Relaxed structures: MgLaSn

One point defect at a time was put into MgLaSn: Mg vacancy; Sn-on-Mg antisite; La vacancy (site 1 of 2). The perfect cell has 36 atoms. Its lattice was held, and the atoms relaxed.

MgLaSn (P63/mmc), relaxed in PBEsol (VASP):
{"group": "P6_3/mmc", "cell": {"a": 4.86, "c": 16.002}, "sites": [["La", "2a", 0, 0, 0], ["La", "2b", 0, 0, 0.25], ["Mg", "4f", "1/3", "2/3", 0.1414], ["Sn", "4f", "1/3", "2/3", 0.6142]]}

A neutral Mg vacancy in MgLaSn (P63/mmc), 36-atom cell, relaxed in PBEsol (VASP):
{"group": "P31m", "cell": {"a": 8.418, "c": 16.002}, "sites": [["La", "3c", 0, 0.656, 0.4987], ["La", "3c", 0, 0.6665, 0.7499], ["La", "3c", 0, 0.6742, 0.0029], ["La", "3c", 0, 0.683, 0.2457], ["Mg", "1a", 0, 0, 0.3964], ["Mg", "2b", "1/3", "2/3", 0.1377], ["Mg", "2b", "1/3", "2/3", 0.3515], ["Mg", "3c", 0, 0.3321, 0.6417], ["Mg", "3c", 0, 0.3344, 0.8617], ["Sn", "1a", 0, 0, 0.6076], ["Sn", "1a", 0, 0, 0.8799], ["Sn", "2b", "1/3", "2/3", 0.6143], ["Sn", "2b", "1/3", "2/3", 0.888], ["Sn", "3c", 0, 0.3299, 0.1167], ["Sn", "3c", 0, 0.3333, 0.38]]}

A neutral Sn-on-Mg antisite in MgLaSn (P63/mmc), 36-atom cell, relaxed in PBEsol (VASP):
{"group": "P31m", "cell": {"a": 8.418, "c": 16.002}, "sites": [["La", "3c", 0, 0.662, 0.5], ["La", "3c", 0, 0.6665, 0.7488], ["La", "3c", 0, 0.6718, 0.2515], ["La", "3c", 0, 0.6751, 0], ["Mg", "1a", 0, 0, 0.3806], ["Mg", "2b", "1/3", "2/3", 0.1458], ["Mg", "2b", "1/3", "2/3", 0.3594], ["Mg", "3c", 0, 0.3326, 0.6416], ["Mg", "3c", 0, 0.3351, 0.8579], ["Sn", "1a", 0, 0, 0.1409], ["Sn", "1a", 0, 0, 0.6087], ["Sn", "1a", 0, 0, 0.8762], ["Sn", "2b", "1/3", "2/3", 0.6134], ["Sn", "2b", "1/3", "2/3", 0.8859], ["Sn", "3c", 0, 0.3336, 0.3838], ["Sn", "3c", 0, 0.3427, 0.1113]]}

A neutral La vacancy (site 1 of 2) in MgLaSn (P63/mmc), 36-atom cell, relaxed in PBEsol (VASP):
{"group": "P-31m", "cell": {"a": 8.418, "c": 16.002}, "sites": [["La", "1b", 0, 0, 0.5], ["La", "2c", "1/3", "2/3", 0], ["La", "2d", "1/3", "2/3", 0.5], ["La", "2e", 0, 0, 0.2461], ["La", "4h", "1/3", "2/3", 0.2408], ["Mg", "6k", 0, 0.2874, 0.085], ["Mg", "6k", 0, 0.3354, 0.365], ["Sn", "6k", 0, 0.3322, 0.6195], ["Sn", "6k", 0, 0.3567, 0.8799]]}
